Relaxed structures: In2Te3

In In2Te3, one In atom in 14 was replaced by Na, Ca or Y. All runs used one cell of 35 atoms, in which the atoms and the lattice relaxed.

In2Te3 (R-3m), relaxed in r2SCAN+rVV10:
{"group": "R-3m", "cell": {"a": 4.266, "c": 29.406}, "sites": [["In", "6c", 0, 0, 0.3998], ["Te", "3a", 0, 0, 0], ["Te", "6c", 0, 0, 0.2162]]}

Na substituting for In in In2Te3 (R-3m), 1 in 14, relaxed in r2SCAN+rVV10 (doubtful: the cells may differ in a second way, such as a distortion that only some of them made, so their differences needn't come from the stated change):
{"group": "R3", "cell": {"a": 11.41, "c": 29.092}, "sites": [["In", "3a", 0, 0, 0.0297], ["In", "9b", 0.0545, 0.8123, 0.4974], ["In", "9b", 0.0559, 0.7975, 0.6894], ["In", "9b", 0.1363, 0.4069, 0.8342], ["In", "9b", 0.1478, 0.4295, 0.0304], ["Na", "3a", 0, 0, 0.8142], ["Te", "3a", 0, 0, 0.2042], ["Te", "3a", 0, 0, 0.4303], ["Te", "3a", 0, 0, 0.6549], ["Te", "9b", 0.0235, 0.7895, 0.0923], ["Te", "9b", 0.0367, 0.81, 0.8817], ["Te", "9b", 0.0492, 0.8166, 0.3093], ["Te", "9b", 0.1139, 0.3964, 0.4309], ["Te", "9b", 0.1371, 0.4349, 0.6416], ["Te", "9b", 0.1497, 0.4284, 0.2151]]}

Na substituting for In in In2Te3 (R-3m), 1 in 14, relaxed in rVV10:
{"group": "R3", "cell": {"a": 11.659, "c": 28.604}, "sites": [["In", "3a", 0, 0, 0.9726], ["In", "9b", 0.0455, 0.235, 0.6398], ["In", "9b", 0.0553, 0.2451, 0.8344], ["In", "9b", 0.1394, 0.7155, 0.1684], ["In", "9b", 0.141, 0.7168, 0.9724], ["Na", "3a", 0, 0, 0.1801], ["Te", "3a", 0, 0, 0.3573], ["Te", "3a", 0, 0, 0.5713], ["Te", "3a", 0, 0, 0.784], ["Te", "9b", 0.0451, 0.2368, 0.0267], ["Te", "9b", 0.048, 0.238, 0.4497], ["Te", "9b", 0.0507, 0.2525, 0.2388], ["Te", "9b", 0.1381, 0.707, 0.5716], ["Te", "9b", 0.142, 0.7138, 0.3608], ["Te", "9b", 0.1456, 0.7118, 0.7824]]}

Ca substituting for In in In2Te3 (R-3m), 1 in 14, relaxed in r2SCAN+rVV10 (doubtful: the cells may differ in a second way, such as a distortion that only some of them made, so their differences needn't come from the stated change):
{"group": "R3", "cell": {"a": 11.365, "c": 30.116}, "sites": [["Ca", "3a", 0, 0, 0.1825], ["In", "3a", 0, 0, 0.9711], ["In", "9b", 0.0572, 0.2659, 0.8292], ["In", "9b", 0.0595, 0.2398, 0.6347], ["In", "9b", 0.1245, 0.7213, 0.9795], ["In", "9b", 0.1463, 0.7208, 0.1726], ["Te", "3a", 0, 0, 0.3399], ["Te", "3a", 0, 0, 0.5701], ["Te", "3a", 0, 0, 0.8038], ["Te", "9b", 0.0328, 0.2303, 0.0234], ["Te", "9b", 0.0403, 0.2656, 0.2338], ["Te", "9b", 0.0522, 0.2297, 0.4528], ["Te", "9b", 0.1179, 0.6969, 0.5772], ["Te", "9b", 0.1357, 0.7006, 0.7853], ["Te", "9b", 0.1602, 0.7238, 0.3557]]}

Ca substituting for In in In2Te3 (R-3m), 1 in 14, relaxed in rVV10:
{"group": "R3", "cell": {"a": 11.652, "c": 28.952}, "sites": [["Ca", "3a", 0, 0, 0.7499], ["In", "3a", 0, 0, 0.544], ["In", "9b", 0.0519, 0.2368, 0.2112], ["In", "9b", 0.0538, 0.2458, 0.4063], ["In", "9b", 0.1394, 0.7141, 0.7405], ["In", "9b", 0.1406, 0.717, 0.5443], ["Te", "3a", 0, 0, 0.1427], ["Te", "3a", 0, 0, 0.3574], ["Te", "3a", 0, 0, 0.9279], ["Te", "9b", 0.0444, 0.2361, 0.5973], ["Te", "9b", 0.0466, 0.2368, 0.0218], ["Te", "9b", 0.0468, 0.2486, 0.81], ["Te", "9b", 0.1375, 0.7099, 0.1434], ["Te", "9b", 0.142, 0.7119, 0.3538], ["Te", "9b", 0.1473, 0.7203, 0.9309]]}

Y substituting for In in In2Te3 (R-3m), 1 in 14, relaxed in r2SCAN+rVV10 (doubtful: the cells may differ in a second way, such as a distortion that only some of them made, so their differences needn't come from the stated change):
{"group": "R3", "cell": {"a": 11.289, "c": 31.0}, "sites": [["In", "3a", 0, 0, 0.0294], ["In", "9b", 0.0542, 0.8112, 0.4914], ["In", "9b", 0.0543, 0.7922, 0.6893], ["In", "9b", 0.1227, 0.3979, 0.8369], ["In", "9b", 0.1571, 0.4297, 0.0313], ["Te", "3a", 0, 0, 0.1937], ["Te", "3a", 0, 0, 0.4276], ["Te", "3a", 0, 0, 0.6607], ["Te", "9b", 0.0319, 0.8003, 0.8811], ["Te", "9b", 0.0377, 0.7846, 0.0893], ["Te", "9b", 0.0607, 0.8269, 0.3121], ["Te", "9b", 0.1149, 0.416, 0.434], ["Te", "9b", 0.1362, 0.4364, 0.6462], ["Te", "9b", 0.1576, 0.44, 0.2105], ["Y", "3a", 0, 0, 0.8222]]}

Y substituting for In in In2Te3 (R-3m), 1 in 14, relaxed in rVV10 (doubtful: it relaxed to a cell whose proportions differ from the given one's by over 8%):
{"group": "R3", "cell": {"a": 11.615, "c": 29.303}, "sites": [["In", "3a", 0, 0, 0.4569], ["In", "9b", 0.0455, 0.8049, 0.9256], ["In", "9b", 0.0482, 0.8079, 0.1224], ["In", "9b", 0.1413, 0.4225, 0.2591], ["In", "9b", 0.1534, 0.4311, 0.4552], ["Te", "3a", 0, 0, 0.0715], ["Te", "3a", 0, 0, 0.6419], ["Te", "3a", 0, 0, 0.8562], ["Te", "9b", 0.0457, 0.8106, 0.3125], ["Te", "9b", 0.0459, 0.8043, 0.5237], ["Te", "9b", 0.0569, 0.8156, 0.7362], ["Te", "9b", 0.1387, 0.4267, 0.8573], ["Te", "9b", 0.1413, 0.4301, 0.0715], ["Te", "9b", 0.1415, 0.4305, 0.6437], ["Y", "3a", 0, 0, 0.2521]]}
